Monoclinic Fe3NiSb7As from first principles

Fe3NiSb7As was derived from Fe3NiSb8 (P2/m) by replacing 12.5% of the Sb by As in an ordered pattern.

PBE: plane-wave DFT (our DFT code), gave the structure
PET-OMat-S: machine-learned potential, relaxed for itself
AM05: plane-wave DFT (VASP), at the PBE geometry

Computing times, on virtual CPUs of a shared Intel Xeon (Granite Rapids) server
Method | k-points | One run
PBE (our DFT code) | 6×10×3 | 2.6 min on 16 CPUs
AM05 (VASP) | 6×10×3 | not given
PET-OMat-S | n/a | under 1 s on 1 CPU
One run is the wall time to compute the 12-atom cell from scratch, at fixed geometry with those k-points, plus any analysis of its bands, orbitals and charges, which differs between methods.

The density of states is a broadened average over interpolated bands, and can be 20% or more from the value at the Fermi level itself. The spins were started parallel, and another order may lie lower.

data_Fe3NiSb7As
_symmetry_space_group_name_H-M 'Pm'
_symmetry_Int_Tables_number 6
_cell_length_a 5.686
_cell_length_b 3.287
_cell_length_c 12.875
_cell_angle_alpha 90
_cell_angle_beta 90.73
_cell_angle_gamma 90
loop_
_atom_site_label
_atom_site_fract_x
_atom_site_fract_y
_atom_site_fract_z
Fe1 0.5097 0.5 0.7574
Fe2 0.4977 0.5 0.2491
Fe3 0.9778 0 0.9943
Ni1 0.0023 0 0.5015
As1 0.7005 0.5 0.9272
Sb1 0.6916 0.5 0.4268
Sb2 0.3145 0.5 0.5768
Sb3 0.3046 0.5 0.0663
Sb4 0.2043 0 0.8262
Sb5 0.1914 0 0.3169
Sb6 0.8102 0 0.6845
Sb7 0.7954 0 0.173

At 0 K, PET-OMat-S finds no imaginary vibration in a supercell of 24 atoms. Its PBE energy of mixing from Fe3NiSb8 and Fe3NiAs8 in the P2/m structure is +17 meV/atom.

Property | PBE | PET-OMat-S | AM05
Formation energy (eV/atom) | −0.076 | −0.072 | n/a
Spin moment per atom (μB) | 0.16 | n/a | 0.14
Volume per atom (Å³) | 20.05 | 20.09 | n/a
Bulk modulus (GPa) | n/a | 88 | n/a
Density of states within 0.4 eV of E_F (states/eV per atom) | 0.46 | n/a | 0.51

It has no band gap in PBE.